Bi4O4BrCl3 (I4mm)

This crystal was built from BiOBr (P4/nmm) by replacing 75% of the Br by Cl in an ordered pattern.

PBE+D3(BJ): plane-wave DFT (VASP), gave the structure

Computing times, on virtual CPUs of a shared server
Method | k-points | One run
PBE+D3(BJ) (VASP) | 5×5×5 | 3.5 min on 1 CPU
One run is the wall time to compute the 12-atom cell from scratch, at fixed geometry with those k-points, plus any analysis of its bands, orbitals and charges, which differs between methods.

Spin-orbit coupling is left out of the properties listed below, though the crystal holds Bi. The formation energy's elemental references include the Br2 molecule.

The crystal is tetragonal, I4mm (No. 107), with a = 5.534 Å, c = 15.089 Å. Its sites are O 8c (0.250, 0.250, 0.2489); Cl 4b (0, 1/2, 0.0767), 2a (0, 0, 0.4232); Br 2a (0, 0, 0.9329); Bi 2a (0, 0, 0.6641), 2a (0, 0, 0.1649), 4b (0, 1/2, 0.3329).

Property | PBE+D3(BJ)
Band gap (eV) | 2.47
Formation energy (eV/atom) | −1.374
Volume per atom (Å³) | 19.26
Mean static permittivity | 41.7
Bulk modulus (GPa) | 51
Harmonic-mean electron mass (m_e) | 0.394

In PBE+D3(BJ) the gap is indirect; the valence edge is mainly Br p, O p and Cl p; the conduction edge is mainly Bi p.

The measured band gap is 3.02 eV (Ren et al., 2013; one of 2 reports; on samples of about this composition whose sites are disordered), while PBE+D3(BJ) gives 2.47 eV. The measured lattice constant a is 3.89122 Å (Ren et al., 2013; on samples of about this composition whose sites are disordered), while PBE+D3(BJ) gives 3.913 Å for the parent's cell size. The measured lattice constant c is 7.51383 Å (Ren et al., 2013; on samples of about this composition whose sites are disordered), while PBE+D3(BJ) gives 7.545 Å for the parent's cell size.

At 0 K, PBE+D3(BJ) finds no imaginary vibration at the zone centre. Its PBE+D3(BJ) energy of mixing from BiOBr and BiOCl in the P4/nmm structure is +3 meV/atom.